Cubic LiAlSn from first principles

LiAlSn was built from LiAlGe (F-43m) by replacing Ge by Sn.

VASP relaxed the cell in PBEsol, with PBE PAW potentials (Li_sv, Al, Sn_d), a 520 eV cutoff, Gaussian smearing of 0.1 eV. That geometry also served for the hybrid HSE06 (VASP). A copy was also relaxed with the machine-learned potential PET-OMAD-S.

Computing times, on virtual CPUs of a shared Intel Xeon server
Method | k-points | One run
PBEsol (VASP) | 11×11×11 | not given
MS2 (GPAW) | 11×11×11 | 76 s on 2 CPUs
HSE06 (VASP) | 6×6×6 | not given
PET-OMAD-S | n/a | under 1 s on 1 CPU
One run is the wall time to compute the 3-atom cell from scratch, at fixed geometry with those k-points, plus any analysis of its bands, orbitals and charges, which differs between methods.

The thermal expansion is from quasi-harmonic theory to first order, for the perfect crystal. Against 85 measured crystals, PBEsol's mean coefficient was typically 8% off in insulators and 12% in metals, mostly too low, and one time in ten a quarter off or more. The phonons were computed in supercells, with k-meshes of their own. The learned potential's expansion is only a rough guide: typically 10% off PBEsol's, and at times a third or more. The heat capacity is that of harmonic phonons and any free electrons at the static lattice, with the work of expansion. Against 97 measured crystals, PBEsol's heat capacity was typically 1.5% off, and one time in ten 5% or more.

The crystal is cubic (F-43m). Its primitive cell in fractional coordinates:
a, b, c = 4.512, 4.512, 4.512 Å; α, β, γ = 60°, 60°, 60°
Li 0.5 0.5 0.5
Al 0 0 0
Sn 0.75 0.75 0.75

Property | PBEsol | HSE06 | PET-OMAD-S
Band gap (eV) | 0.03 | 0.44 | n/a
Formation energy (eV/atom) | −0.198 | n/a | −0.186
Volume per atom (Å³) | 21.65 | n/a | 21.60
Mean linear thermal expansion coefficient at 300 K (10⁻⁶/K) | 14.4 | n/a | 14.9
Heat capacity at constant pressure at 300 K (J/(K·mol of atoms)) | 23.0 | n/a | 23.1

At 0 K, PBEsol finds no imaginary vibration at the zone centre.